Relaxed structures: CuAs2O4

Biaxial strain was applied to CuAs2O4 in the (110) plane. Positive strain is tensile. The atoms and the rest of the lattice relaxed, so that the only stress is the imposed one.

CuAs2O4 (P42/mbc), spin-polarized, relaxed in r2SCAN+D3(BJ) (VASP):
{"group": "P4_2/mbc", "cell": {"a": 8.544, "c": 5.533}, "sites": [["As", "8h", 0.16, 0.1986, 0], ["Cu", "4d", 0, 0.5, 0.25], ["O", "8g", 0.2001, 0.7001, 0.25], ["O", "8h", 0.0969, 0.3737, 0.5]]}

CuAs2O4 (P42/mbc), spin-polarized, relaxed in rev-vdW-DF2 (VASP):
{"group": "P4_2/mbc", "cell": {"a": 8.637, "c": 5.613}, "sites": [["As", "8h", 0.1588, 0.2001, 0], ["Cu", "4d", 0, 0.5, 0.25], ["O", "8g", 0.2007, 0.7007, 0.25], ["O", "8h", 0.0938, 0.3729, 0.5]]}

CuAs2O4 (P42/mbc), -1.5% biaxial strain in the (110) plane, spin-polarized, relaxed in r2SCAN+D3(BJ) (VASP):
{"group": "Cccm", "cell": {"a": 11.902, "b": 12.166, "c": 5.451}, "sites": [["As", "8l", 0.0719, 0.2301, 0.5], ["As", "8l", 0.2327, 0.4288, 0], ["Cu", "4a", 0, 0, 0.25], ["Cu", "4b", 0, 0.5, 0.25], ["O", "8g", 0.1965, 0, 0.25], ["O", "8h", 0, 0.3004, 0.25], ["O", "8l", 0.0163, 0.1127, 0], ["O", "8l", 0.1136, 0.4841, 0.5]]}

CuAs2O4 (P42/mbc), -1.5% biaxial strain in the (110) plane, spin-polarized, relaxed in rev-vdW-DF2 (VASP):
{"group": "Cccm", "cell": {"a": 12.033, "b": 12.307, "c": 5.529}, "sites": [["As", "8l", 0.0718, 0.2287, 0.5], ["As", "8l", 0.2315, 0.4288, 0], ["Cu", "4a", 0, 0, 0.25], ["Cu", "4b", 0, 0.5, 0.25], ["O", "8g", 0.1969, 0, 0.25], ["O", "8h", 0, 0.2998, 0.25], ["O", "8l", 0.0182, 0.1116, 0], ["O", "8l", 0.1125, 0.4825, 0.5]]}

CuAs2O4 (P42/mbc), -0.75% biaxial strain in the (110) plane, spin-polarized, relaxed in r2SCAN+D3(BJ) (VASP):
{"group": "Cccm", "cell": {"a": 11.993, "b": 12.123, "c": 5.492}, "sites": [["As", "8l", 0.0713, 0.2304, 0.5], ["As", "8l", 0.2317, 0.4291, 0], ["Cu", "4a", 0, 0, 0.25], ["Cu", "4b", 0, 0.5, 0.25], ["O", "8g", 0.1983, 0, 0.25], ["O", "8h", 0, 0.3001, 0.25], ["O", "8l", 0.0155, 0.1121, 0], ["O", "8l", 0.1126, 0.4847, 0.5]]}

CuAs2O4 (P42/mbc), -0.75% biaxial strain in the (110) plane, spin-polarized, relaxed in rev-vdW-DF2 (VASP):
{"group": "Cccm", "cell": {"a": 12.124, "b": 12.256, "c": 5.571}, "sites": [["As", "8l", 0.0712, 0.2291, 0.5], ["As", "8l", 0.2305, 0.4291, 0], ["Cu", "4a", 0, 0, 0.25], ["Cu", "4b", 0, 0.5, 0.25], ["O", "8g", 0.1987, 0, 0.25], ["O", "8h", 0, 0.2996, 0.25], ["O", "8l", 0.0174, 0.111, 0], ["O", "8l", 0.1115, 0.4828, 0.5]]}

CuAs2O4 (P42/mbc), +0.75% biaxial strain in the (110) plane, spin-polarized, relaxed in r2SCAN+D3(BJ) (VASP):
{"group": "Cccm", "cell": {"a": 12.046, "b": 12.174, "c": 5.575}, "sites": [["As", "8l", 0.0704, 0.2705, 0], ["As", "8l", 0.231, 0.0701, 0.5], ["Cu", "4a", 0, 0, 0.25], ["Cu", "4b", 0, 0.5, 0.25], ["O", "8g", 0.2005, 0.5, 0.25], ["O", "8h", 0, 0.2022, 0.25], ["O", "8l", 0.0142, 0.3895, 0.5], ["O", "8l", 0.111, 0.0139, 0]]}

CuAs2O4 (P42/mbc), +0.75% biaxial strain in the (110) plane, spin-polarized, relaxed in rev-vdW-DF2 (VASP):
{"group": "Cccm", "cell": {"a": 12.167, "b": 12.308, "c": 5.656}, "sites": [["As", "8l", 0.0703, 0.2718, 0], ["As", "8l", 0.2298, 0.0699, 0.5], ["Cu", "4a", 0, 0, 0.25], ["Cu", "4b", 0, 0.5, 0.25], ["O", "8g", 0.2008, 0.5, 0.25], ["O", "8h", 0, 0.2027, 0.25], ["O", "8l", 0.0163, 0.3907, 0.5], ["O", "8l", 0.1099, 0.016, 0]]}

CuAs2O4 (P42/mbc), +1.5% biaxial strain in the (110) plane, spin-polarized, relaxed in r2SCAN+D3(BJ) (VASP):
{"group": "Cccm", "cell": {"a": 12.005, "b": 12.264, "c": 5.617}, "sites": [["As", "8l", 0.0701, 0.2717, 0], ["As", "8l", 0.2314, 0.0695, 0.5], ["Cu", "4a", 0, 0, 0.25], ["Cu", "4b", 0, 0.5, 0.25], ["O", "8g", 0.2007, 0.5, 0.25], ["O", "8h", 0, 0.2042, 0.25], ["O", "8l", 0.0138, 0.3905, 0.5], ["O", "8l", 0.1105, 0.0131, 0]]}

CuAs2O4 (P42/mbc), +1.5% biaxial strain in the (110) plane, spin-polarized, relaxed in rev-vdW-DF2 (VASP):
{"group": "Cccm", "cell": {"a": 12.121, "b": 12.399, "c": 5.698}, "sites": [["As", "8l", 0.07, 0.2731, 0], ["As", "8l", 0.2302, 0.0693, 0.5], ["Cu", "4a", 0, 0, 0.25], ["Cu", "4b", 0, 0.5, 0.25], ["O", "8g", 0.201, 0.5, 0.25], ["O", "8h", 0, 0.2049, 0.25], ["O", "8l", 0.0159, 0.3918, 0.5], ["O", "8l", 0.1094, 0.0152, 0]]}

CuAs2O4 (P42/mbc), +1.5% biaxial strain in the (110) plane, other dimensions held, spin-polarized, relaxed in r2SCAN+D3(BJ) (VASP):
{"group": "Cccm", "cell": {"a": 12.083, "b": 12.264, "c": 5.617}, "sites": [["As", "8l", 0.0697, 0.2717, 0], ["As", "8l", 0.2305, 0.0693, 0.5], ["Cu", "4a", 0, 0, 0.25], ["Cu", "4b", 0, 0.5, 0.25], ["O", "8g", 0.2019, 0.5, 0.25], ["O", "8h", 0, 0.2044, 0.25], ["O", "8l", 0.0134, 0.3907, 0.5], ["O", "8l", 0.11, 0.0129, 0]]}

CuAs2O4 (P42/mbc), +1.5% biaxial strain in the (110) plane, other dimensions held, spin-polarized, relaxed in rev-vdW-DF2 (VASP):
{"group": "Cccm", "cell": {"a": 12.216, "b": 12.399, "c": 5.698}, "sites": [["As", "8l", 0.0695, 0.2732, 0], ["As", "8l", 0.229, 0.0691, 0.5], ["Cu", "4a", 0, 0, 0.25], ["Cu", "4b", 0, 0.5, 0.25], ["O", "8g", 0.2025, 0.5, 0.25], ["O", "8h", 0, 0.2051, 0.25], ["O", "8l", 0.0156, 0.392, 0.5], ["O", "8l", 0.1088, 0.015, 0]]}
